Relaxed structures from a DFT study of SiGe (F-43m) with C on 3.7% of the Ge sites (8.7×10²⁰ cm⁻³); ordered alloy, periodic array of neutral dopants, at the undoped r2SCAN lattice

They can include metastable forms, forms that only their symmetry keeps from distorting, and reference structures, such as a clean host or a free molecule. Many lattices were held, and may come from another functional.

A doped cell (Ge26Si27C), relaxed in r2SCAN on the undoped crystal's lattice:
{"group": "F-43m", "cell": {"a": 16.64}, "sites": [["C", "4a", 0, 0, 0], ["Ge", "16e", 0.1667, 0.1667, 0.6667], ["Ge", "16e", 0.1667, 0.1667, 0.3333], ["Ge", "24f", 0, 0, 0.3331], ["Ge", "48h", 0.0004, 0.1636, 0.1636], ["Si", "4c", 0.25, 0.25, 0.25], ["Si", "16e", 0.0714, 0.0714, 0.9286], ["Si", "16e", 0.0833, 0.0833, 0.5833], ["Si", "24g", 0.0834, 0.25, 0.75], ["Si", "48h", 0.0835, 0.0835, 0.2499]]}
